Relaxed structures: MnFe2Si

Superlattices of MnFe2Si and MnFe2Sn were built with (001) interfaces. Each has n planes of Si and then n of Sn, and n was varied. Each stands free: its atoms and lattice relaxed, so the two kinds of layer share one in-plane lattice. The two pure crystals are given unstrained, in the same structure.

MnFe2Si (Fm-3m), spin-polarized, relaxed in WC (GPAW):
{"group": "Fm-3m", "cell": {"a": 5.548}, "sites": [["Fe", "8c", 0.25, 0.25, 0.25], ["Mn", "4a", 0, 0, 0], ["Si", "4b", 0, 0, 0.5]]}

Mn2Fe4SnSi (P4/mmm), 1 + 1 superlattice, spin-polarized, relaxed in WC (GPAW):
{"group": "P4/mmm", "cell": {"a": 3.984, "c": 5.91}, "sites": [["Fe", "4i", 0, 0.5, 0.2736], ["Mn", "1a", 0, 0, 0], ["Mn", "1d", 0.5, 0.5, 0.5], ["Si", "1b", 0, 0, 0.5], ["Sn", "1c", 0.5, 0.5, 0]]}
